Relaxed structures: Sr2CdO3

One point defect at a time was put into Sr2CdO3: Sr vacancy; O interstitial; Cu interstitial. The perfect cell has 30 atoms. Its lattice was held, and the atoms relaxed.

Sr2CdO3 (Immm), relaxed in r2SCAN:
{"group": "Immm", "cell": {"a": 3.536, "b": 5.059, "c": 10.513}, "sites": [["Cd", "2a", 0, 0, 0], ["O", "2d", 0, 0.5, 0], ["O", "4j", 0, 0.5, 0.3434], ["Sr", "4i", 0, 0, 0.3358]]}

A neutral Sr vacancy in Sr2CdO3 (Immm), 30-atom cell, spin-polarized, relaxed in r2SCAN:
29
Lattice="5.304 2.5296 -5.2565 5.304 2.5296 5.2565 7.0719 -5.0591 0" pbc="T T T"
O 8.692 -0.006 -5.159
Sr 10.608 0 -3.704
O 10.674 -2.554 -3.61
O 7.072 2.53 -3.634
Sr 6.978 -0.114 -3.438
Sr 8.808 -2.509 -1.713
Sr 12.383 -2.443 -1.727
O 8.819 -0.035 -1.741
O 12.397 0.035 -1.741
Sr 8.832 2.443 -1.727
O 5.27 0.149 -1.517
Cd 10.608 0 -0.067
Cd 7.088 -4.85 0.01
O 10.625 -2.203 0.016
Cd 3.52 -0.209 0.01
Cd 6.948 -0.052 -0.036
Cd 14.268 0.052 -0.036
O 10.591 2.203 0.016
O 7.072 2.53 0.048
O 7.22 -2.523 0.097
O 8.583 0.027 1.437
O 12.633 -0.027 1.437
O 5.238 0.024 1.647
Sr 12.348 -2.467 1.8
Sr 8.934 -2.415 1.818
Sr 8.868 2.467 1.8
Sr 7.104 -0.02 3.543
O 7.072 2.53 3.645
O 10.642 -2.678 3.739

A neutral Sr vacancy in Sr2CdO3 (Immm), 30-atom cell, spin-polarized, relaxed in PBEsol:
29
Lattice="5.2784 2.5151 -5.2136 5.2784 2.5151 5.2136 7.0378 -5.0301 0" pbc="T T T"
O 8.64 0.004 -5.122
Sr 10.557 0 -3.69
O 10.638 -2.542 -3.565
O 7.038 2.515 -3.6
Sr 6.946 -0.126 -3.411
Sr 8.771 -2.494 -1.707
Sr 12.327 -2.423 -1.712
O 8.782 -0.036 -1.749
O 12.331 0.036 -1.749
Sr 8.786 2.423 -1.712
O 5.251 0.149 -1.497
Cd 10.557 0 -0.067
Cd 7.055 -4.825 0.016
O 10.573 -2.18 0.011
Cd 3.502 -0.205 0.016
Cd 6.923 -0.03 -0.03
Cd 14.19 0.03 -0.03
O 10.54 2.18 0.011
O 7.195 -2.519 0.092
O 7.038 2.515 0.053
O 8.539 0.031 1.434
O 12.574 -0.031 1.434
O 5.197 0.027 1.649
Sr 12.286 -2.45 1.788
Sr 8.889 -2.389 1.802
Sr 8.828 2.45 1.788
Sr 7.064 -0.021 3.507
O 7.038 2.515 3.607
O 10.584 -2.664 3.716

A neutral O interstitial in Sr2CdO3 (Immm), 30-atom cell, relaxed in r2SCAN:
31
Lattice="5.304 2.5296 -5.2565 5.304 2.5296 5.2565 7.0719 -5.0591 0" pbc="T T T"
Cd 5.55 2.444 -5.073
O 10.665 -2.488 -3.598
O 7.153 2.581 -3.578
Sr 7.129 0.041 -3.467
Sr 10.652 0.055 -3.543
Sr 8.892 -2.522 -1.738
Sr 12.438 -2.454 -1.738
O 5.342 0.032 -1.69
O 8.916 0.05 -1.69
Sr 8.917 2.624 -1.742
O 12.356 0.048 -1.643
O 7.082 -2.335 -0.052
O 7.176 2.418 -0.052
O 3.557 -2.482 0.02
O 10.665 -2.488 -0.011
Cd 3.649 0.018 -0.043
Cd 7.129 0.041 -0.048
Cd 10.609 0.065 -0.043
O 10.701 2.564 0.02
Cd 14.012 0.168 0.183
Sr 8.809 -2.455 1.569
O 5.334 0.043 1.632
O 8.924 0.039 1.631
Sr 5.449 2.537 1.569
O 12.409 0.03 1.679
Sr 8.91 2.557 1.714
Sr 7.129 0.041 3.506
Sr 10.645 -0.012 3.514
O 7.206 2.563 3.613
O 9.936 -2.519 3.66
O 11.394 -2.458 3.66

A neutral O interstitial in Sr2CdO3 (Immm), 30-atom cell, relaxed in PBEsol:
31
Lattice="5.2784 2.5151 -5.2136 5.2784 2.5151 5.2136 7.0378 -5.0301 0" pbc="T T T"
Cd 5.524 2.43 -5.023
O 10.613 -2.474 -3.551
Sr 10.6 0.055 -3.516
O 7.12 2.568 -3.539
Sr 7.095 0.041 -3.44
Sr 8.848 -2.51 -1.723
Sr 12.378 -2.439 -1.723
O 5.316 0.03 -1.687
O 8.873 0.052 -1.687
Sr 8.875 2.608 -1.73
O 12.301 0.048 -1.642
O 7.045 -2.322 -0.053
O 7.144 2.404 -0.053
O 3.54 -2.466 0.018
O 10.613 -2.474 -0.011
Cd 3.632 0.017 -0.047
Cd 7.095 0.041 -0.047
Cd 10.557 0.064 -0.047
O 10.649 2.547 0.018
Cd 13.944 0.167 0.19
Sr 8.767 -2.438 1.553
O 5.307 0.043 1.626
O 8.882 0.039 1.626
Sr 5.422 2.52 1.553
O 12.348 0.029 1.674
Sr 8.867 2.542 1.698
Sr 7.095 0.041 3.479
Sr 10.593 -0.011 3.484
O 9.888 -2.506 3.631
O 11.34 -2.442 3.632
O 7.167 2.549 3.572

A neutral Cu interstitial in Sr2CdO3 (Immm), 30-atom cell, relaxed in r2SCAN:
31
Lattice="5.304 2.5296 -5.2565 5.304 2.5296 5.2565 7.0719 -5.0591 0" pbc="T T T"
Sr 10.634 0.092 -3.601
O 10.583 -2.451 -3.506
Sr 7.182 -0.009 -3.535
O 7.256 2.564 -3.522
Sr 8.867 -2.491 -1.751
O 12.332 0.005 -1.819
O 5.381 0.07 -1.772
Sr 5.337 2.525 -1.832
Sr 8.924 2.564 -1.753
O 8.899 0.057 -1.716
O 10.669 -2.512 -0.057
O 3.551 -2.26 -0.057
O 7.103 -2.239 -0.057
Cd 0.722 -0.177 -0.057
Cd 13.594 -0.153 -0.057
Cd 10.515 0.032 -0.057
Cd 3.769 0.06 -0.057
Cd 7.12 0.054 -0.057
Cu 15.99 0.12 -0.057
O 10.766 2.46 -0.057
O 7.073 2.568 -0.057
Sr 8.867 -2.491 1.636
O 8.899 0.057 1.602
Sr 8.924 2.564 1.638
O 12.332 0.005 1.704
O 5.381 0.07 1.657
Sr 5.337 2.525 1.717
O 10.583 -2.451 3.391
Sr 7.182 -0.009 3.421
O 7.256 2.564 3.407
Sr 10.634 0.092 3.487

A neutral Cu interstitial in Sr2CdO3 (Immm), 30-atom cell, relaxed in PBEsol:
31
Lattice="5.2784 2.5151 -5.2136 5.2784 2.5151 5.2136 7.0378 -5.0301 0" pbc="T T T"
Sr 10.583 0.079 -3.576
O 10.582 -2.447 -3.471
Sr 7.133 0.001 -3.511
O 7.189 2.558 -3.472
Sr 8.833 -2.477 -1.753
O 12.268 0.021 -1.826
O 5.358 0.056 -1.756
Sr 5.319 2.507 -1.795
O 8.851 0.054 -1.709
Sr 8.877 2.543 -1.741
O 10.609 -2.494 -0.057
O 3.527 -2.266 -0.057
O 7.085 -2.314 -0.057
Cd 0.726 -0.135 -0.057
Cd 13.505 -0.125 -0.057
Cd 7.089 0.02 -0.057
Cd 10.458 -0.002 -0.057
Cd 3.755 0.051 -0.057
Cu 15.906 0.106 -0.057
O 7.052 2.58 -0.057
O 10.701 2.572 -0.057
Sr 8.833 -2.477 1.639
O 5.358 0.056 1.642
O 8.851 0.054 1.595
Sr 8.877 2.543 1.627
O 12.268 0.021 1.712
Sr 5.319 2.507 1.682
O 10.582 -2.447 3.357
Sr 7.133 0.001 3.397
O 7.189 2.558 3.358
Sr 10.583 0.079 3.462
